Relaxed structures: Ti8C2N3

Films of Ti8C2N3 with (110) faces were cut to different thicknesses. Each has the bulk's composition, and bare surfaces. Indices refer to the conventional cell of the ordered crystal (C2/m). The in-plane lattice was held at the bulk's, and all atoms relaxed.

The (110) surface of Ti8C2N3 (C2/m), 5.1 Å film, relaxed in r2SCAN:
13
Lattice="5.1742 -0.0001 0 -1.7876 5.7779 0 0 0 16.8594" pbc="T T F"
Ti 1.789 0.545 6.72
Ti 0.888 3.425 6.698
C 1.699 5.268 7.035
N 2.56 2.353 7.115
Ti 3.393 4.127 7.731
Ti 4.248 1.342 7.768
N 0 3.164 8.43
Ti 1.781 2.2 9.129
Ti 0.927 4.986 9.091
N 2.614 3.975 9.744
C 3.475 1.06 9.824
Ti -0.002 0.005 10.139
Ti -0.888 2.903 10.162

The (110) surface of Ti8C2N3 (C2/m), 5.1 Å film, relaxed in PBEsol:
13
Lattice="5.1361 0.0004 0 -1.7739 5.7367 0 0 0 16.8594" pbc="T T F"
Ti 0.886 3.401 6.699
Ti 1.752 0.531 6.769
C 1.692 5.232 7.043
N 2.54 2.334 7.114
Ti 4.203 1.34 7.776
Ti 3.365 4.091 7.751
N 0 3.141 8.43
Ti 1.771 2.193 9.109
Ti 0.933 4.944 9.083
N 2.597 3.949 9.745
C 3.444 1.051 9.816
Ti 0.022 0.015 10.091
Ti -0.886 2.882 10.16

The (110) surface of Ti8C2N3 (C2/m), 10.2 Å film, relaxed in r2SCAN:
26
Lattice="5.1742 -0.0001 0 -1.7876 5.7779 0 0 0 21.9753" pbc="T T F"
Ti 1.783 0.544 6.644
Ti 0.871 3.422 6.697
C 1.679 5.265 7.024
N 2.532 2.355 7.114
Ti 4.202 1.354 7.784
Ti 3.356 4.128 7.78
N -0.038 3.157 8.432
Ti 1.7 2.144 9.115
Ti 0.854 4.976 9.068
C 3.422 1.043 9.707
N 2.565 3.955 9.707
Ti 4.234 2.879 10.278
Ti 3.311 5.76 10.333
Ti 1.863 3.731 11.642
Ti 2.728 0.834 11.697
C 3.54 2.671 12.268
N 2.609 5.536 12.268
Ti 0.087 1.57 12.861
Ti -0.854 4.515 12.907
N 1.825 0.557 13.544
Ti 2.76 2.36 14.191
Ti 1.818 5.363 14.196
N 4.43 1.359 14.861
C 3.495 4.226 14.952
Ti 0.917 0.292 15.278
Ti 0.005 3.169 15.332

The (110) surface of Ti8C2N3 (C2/m), 10.2 Å film, relaxed in PBEsol:
26
Lattice="5.1361 0.0004 0 -1.7739 5.7367 0 0 0 21.9753" pbc="T T F"
Ti 1.759 0.533 6.697
Ti 0.875 3.398 6.713
C 1.681 5.228 7.047
N 2.52 2.337 7.133
Ti 4.171 1.346 7.811
Ti 3.333 4.092 7.817
N -0.037 3.133 8.448
Ti 1.689 2.136 9.116
Ti 0.854 4.935 9.073
C 3.394 1.034 9.717
N 2.546 3.926 9.72
Ti 4.207 2.86 10.284
Ti 3.297 5.722 10.337
Ti 1.84 3.703 11.639
Ti 2.704 0.827 11.691
C 3.517 2.653 12.258
N 2.591 5.499 12.255
Ti 0.086 1.551 12.86
Ti -0.853 4.489 12.902
N 1.811 0.554 13.527
Ti 2.74 2.342 14.164
Ti 1.804 5.332 14.158
N 4.39 1.351 14.843
C 3.456 4.196 14.928
Ti 0.899 0.29 15.263
Ti 0.016 3.154 15.278

The (110) surface of Ti8C2N3 (C2/m), 15.3 Å film, relaxed in r2SCAN:
39
Lattice="5.1742 -0.0001 0 -1.7876 5.7779 0 0 0 27.0912" pbc="T T F"
Ti 1.778 0.549 6.636
Ti 0.868 3.424 6.681
C 1.681 5.268 7.004
N 2.533 2.361 7.101
Ti 4.202 1.357 7.77
Ti 3.354 4.132 7.768
N -0.043 3.157 8.415
Ti 0.846 4.978 9.047
Ti 1.697 2.144 9.09
C 3.414 1.044 9.696
N 2.563 3.956 9.691
Ti 4.226 2.875 10.267
Ti 3.296 5.764 10.324
Ti 1.829 3.719 11.612
Ti 2.69 0.827 11.676
C 3.528 2.665 12.253
N 2.584 5.534 12.257
Ti 0.035 1.543 12.923
Ti -0.91 4.522 12.937
N 1.787 0.55 13.546
Ti 2.697 2.356 14.154
Ti 1.752 5.334 14.168
N 4.377 1.344 14.834
C 3.434 4.212 14.838
Ti 0.885 0.273 15.416
Ti -0.042 3.159 15.479
Ti 3.666 1.113 16.768
Ti 2.735 4.003 16.824
C 0.16 0.056 17.396
N -0.775 2.921 17.4
Ti 0.941 1.899 18.044
Ti 0.091 4.734 18.001
N 1.831 3.72 18.676
Ti 3.607 2.746 19.323
Ti 2.76 5.521 19.321
N -0.746 4.516 19.99
C 0.107 1.609 20.087
Ti 0.919 3.453 20.41
Ti 1.797 0.551 20.455

The (110) surface of Ti8C2N3 (C2/m), 15.3 Å film, relaxed in PBEsol:
39
Lattice="5.1361 0.0004 0 -1.7739 5.7367 0 0 0 27.0912" pbc="T T F"
Ti 1.76 0.537 6.702
Ti 0.877 3.399 6.713
C 1.684 5.231 7.047
N 2.524 2.341 7.136
Ti 4.173 1.348 7.816
Ti 3.334 4.095 7.821
N -0.039 3.132 8.449
Ti 1.688 2.137 9.109
Ti 0.849 4.936 9.07
C 3.388 1.035 9.723
N 2.545 3.927 9.721
Ti 4.202 2.856 10.291
Ti 3.284 5.726 10.347
Ti 1.813 3.692 11.627
Ti 2.671 0.819 11.688
C 3.504 2.646 12.262
N 2.567 5.494 12.264
Ti 0.035 1.528 12.934
Ti -0.901 4.491 12.941
N 1.774 0.546 13.546
Ti 2.676 2.338 14.15
Ti 1.74 5.3 14.157
N 4.344 1.335 14.827
C 3.407 4.183 14.83
Ti 0.877 0.273 15.403
Ti -0.038 3.137 15.464
Ti 3.627 1.103 16.744
Ti 2.709 3.973 16.8
C 0.161 0.057 17.368
N -0.77 2.902 17.37
Ti 0.925 1.893 18.021
Ti 0.087 4.692 17.982
N 1.814 3.697 18.642
Ti 3.577 2.734 19.27
Ti 2.738 5.481 19.275
C 0.09 1.598 20.044
N -0.749 4.487 19.956
Ti 1.789 0.555 20.389
Ti 0.898 3.429 20.378
